Computed properties of RbMg4P2Bi (P4/mmm)

This crystal was built from RbMg4P2As (P4/mmm) by replacing As by Bi.

We optimised the atoms and lattice with plane-wave r2SCAN in VASP, keeping the symmetry. We then ran the hybrid HSE06 (VASP) on the result.

Computing times, on virtual CPUs of a shared Intel Xeon server
Method | k-points | One run
r2SCAN (VASP) | 6×6×3 | 2.1 min on 1 CPU
MVS (VASP) | 6×6×3 | 1.8 min on 1 CPU
r2SCAN+D3(BJ) (VASP) | 6×6×3 | 3.1 min on 1 CPU
HSE06 (VASP) | 3×3×2 | 2.4 min on 1 CPU
One run is the wall time to compute the 8-atom cell from scratch, at fixed geometry with those k-points, plus any analysis of its bands, orbitals and charges, which differs between methods.

Spin-orbit coupling is left out of the properties listed below, though the crystal holds Bi. The formation energy's elemental references include orthorhombic P. For the thermal conductivity, force constants were fitted to randomly displaced supercells, with k-meshes of their own, for the phonons' Boltzmann equation with three-phonon, four-phonon and isotope scattering. The crystal is perfect, ordered and at its 0 K volume, and conduction and scattering by electrons are left out. With r2SCAN or PBEsol, half of about 90 measured crystals came within a fifth and nine in ten within a factor of 2, not counting the softest and most anharmonic, for which no value is given. Heat that tunnels between modes is added, by Wigner's formula. Where no program gave Born charges under r2SCAN, PBEsol's were used, which in eleven tests changed a value by up to 4%. Where vibrations are sensitive to thermal motion, as here, PBEsol has typically come out a sixth too low. A random alloy can conduct several times less than an ordered one, and tens of times less if its masses differ widely.

data_RbMg4P2Bi
_symmetry_space_group_name_H-M 'P4/mmm'
_symmetry_Int_Tables_number 123
_cell_length_a 4.492
_cell_length_b 4.492
_cell_length_c 10.863
_cell_angle_alpha 90
_cell_angle_beta 90
_cell_angle_gamma 90
loop_
_atom_site_label
_atom_site_fract_x
_atom_site_fract_y
_atom_site_fract_z
Mg1 0 0.5 0.3233
P1 0.5 0.5 0.2113
Bi1 0 0 0.5
Rb1 0 0 0

Property | r2SCAN | HSE06
Band gap (eV) | 1.00 | 1.20
Formation energy (eV/atom) | −0.621 | n/a
Volume per atom (Å³) | 27.40 | n/a
Mean lattice thermal conductivity at 300 K (W/(m K)) | 1.46 | n/a

In r2SCAN the gap is indirect; the valence edge is mainly Bi p and P p; the conduction edge is mainly Mg p and Bi s. PBEsol in the program VASP disagrees on the band gap, giving 0.56 eV. All-electron LDA in the program FLEUR disagrees on the band gap, giving 0.60 eV.

At 0 K, r2SCAN finds no imaginary vibration at the zone centre, though PBEsol in the program VASP finds a vibration that is very soft or unstable.